Relaxed structures: PVS4

One point defect at a time was put into PVS4: V vacancy; S interstitial. The perfect cell has 36 atoms. Its lattice was held, and the atoms relaxed.

PVS4 (P-1), spin-polarized, relaxed in rVV10:
{"group": "P-1", "cell": {"a": 3.313, "b": 6.015, "c": 6.544, "alpha": 116.59, "beta": 104.61, "gamma": 90.01}, "sites": [["P", "1e", 0.5, 0.5, 0], ["S", "2i", 0.118, 0.7848, 0.2363], ["S", "2i", 0.383, 0.7022, 0.7649], ["V", "1a", 0, 0, 0]]}

A neutral V vacancy in PVS4 (P-1), 36-atom cell, spin-polarized, relaxed in rVV10:
{"group": "P-1", "cell": {"a": 8.046, "b": 8.111, "c": 11.619, "alpha": 70.85, "beta": 70.16, "gamma": 88.05}, "sites": [["P", "1b", 0, 0, 0.5], ["P", "1e", 0.5, 0.5, 0], ["P", "2i", 0.1942, 0.1446, 0.673], ["P", "2i", 0.2797, 0.3012, 0.8626], ["S", "2i", 0.0389, 0.2855, 0.4884], ["S", "2i", 0.0395, 0.2877, 0.0075], ["S", "2i", 0.1204, 0.8803, 0.6707], ["S", "2i", 0.1247, 0.8731, 0.1766], ["S", "2i", 0.2238, 0.4671, 0.1566], ["S", "2i", 0.2288, 0.4514, 0.679], ["S", "2i", 0.2747, 0.052, 0.3424], ["S", "2i", 0.304, 0.0496, 0.8272], ["S", "2i", 0.3422, 0.6156, 0.3599], ["S", "2i", 0.4028, 0.6339, 0.8322], ["S", "2i", 0.4456, 0.2158, 0.9977], ["S", "2i", 0.4501, 0.2162, 0.4979], ["V", "1h", 0.5, 0.5, 0.5], ["V", "2i", 0.1669, 0.1334, 0.1673], ["V", "2i", 0.3133, 0.3614, 0.3306]]}
